Relaxed structures: CaInI3

The crystal structure of CaInI3 was changed from R3m to P21/m or Cmcm. The composition was held, and the atoms and the lattice relaxed within each structure's symmetry.

CaInI3 (R3m), unstable to distortion according to a learned potential, relaxed in r2SCAN+rVV10 (our DFT code):
{"group": "R3m", "cell": {"a": 8.549, "c": 10.913}, "sites": [["Ca", "3a", 0, 0, 0.0086], ["I", "9b", 0.1718, 0.3436, 0.8543], ["In", "3a", 0, 0, 0.3978]]}

CaInI3 (R3m), unstable to distortion according to a learned potential, relaxed in rVV10 (our DFT code):
{"group": "R3m", "cell": {"a": 8.561, "c": 10.939}, "sites": [["Ca", "3a", 0, 0, 0.0083], ["I", "9b", 0.1707, 0.3413, 0.8522], ["In", "3a", 0, 0, 0.4046]]}

CaInI3 (R3m), unstable to distortion according to a learned potential, relaxed in vdW-DF3-opt1 (Quantum ESPRESSO):
{"group": "R3m", "cell": {"a": 8.481, "c": 10.834}, "sites": [["Ca", "3a", 0, 0, 0.0086], ["I", "9b", 0.1713, 0.3426, 0.8531], ["In", "3a", 0, 0, 0.4015]]}

CaInI3 (P21/m), relaxed in rVV10 (our DFT code):
{"group": "P2_1/m", "cell": {"a": 9.161, "b": 4.61, "c": 9.808, "beta": 96.18}, "sites": [["Ca", "2e", 0.156, 0.25, 0.154], ["I", "2e", 0.0802, 0.25, 0.8253], ["I", "2e", 0.286, 0.25, 0.4563], ["I", "2e", 0.373, 0.75, 0.1036], ["In", "2e", 0.3843, 0.75, 0.6998]]}

CaInI3 (P21/m), relaxed in vdW-DF3-opt1 (Quantum ESPRESSO):
{"group": "P2_1/m", "cell": {"a": 9.095, "b": 4.543, "c": 9.673, "beta": 96.34}, "sites": [["Ca", "2e", 0.1551, 0.25, 0.1536], ["I", "2e", 0.0801, 0.25, 0.8248], ["I", "2e", 0.2918, 0.25, 0.4558], ["I", "2e", 0.3721, 0.75, 0.1024], ["In", "2e", 0.3887, 0.75, 0.7013]]}

CaInI3 (Cmcm), relaxed in r2SCAN+rVV10 (our DFT code):
{"group": "Cmcm", "cell": {"a": 4.522, "b": 14.833, "c": 11.551}, "sites": [["Ca", "4a", 0, 0, 0], ["I", "4c", 0, 0.0743, 0.25], ["I", "8f", 0, 0.3607, 0.0541], ["In", "4c", 0, 0.257, 0.75]]}

CaInI3 (Cmcm), relaxed in rVV10 (our DFT code):
{"group": "Cmcm", "cell": {"a": 4.545, "b": 14.927, "c": 11.62}, "sites": [["Ca", "4a", 0, 0, 0], ["I", "4c", 0, 0.0729, 0.25], ["I", "8f", 0, 0.3604, 0.0545], ["In", "4c", 0, 0.2554, 0.75]]}

CaInI3 (Cmcm), relaxed in vdW-DF3-opt1 (Quantum ESPRESSO):
{"group": "Cmcm", "cell": {"a": 4.486, "b": 14.729, "c": 11.471}, "sites": [["Ca", "4a", 0, 0, 0], ["I", "4c", 0, 0.0737, 0.25], ["I", "8f", 0, 0.3598, 0.0538], ["In", "4c", 0, 0.2555, 0.75]]}
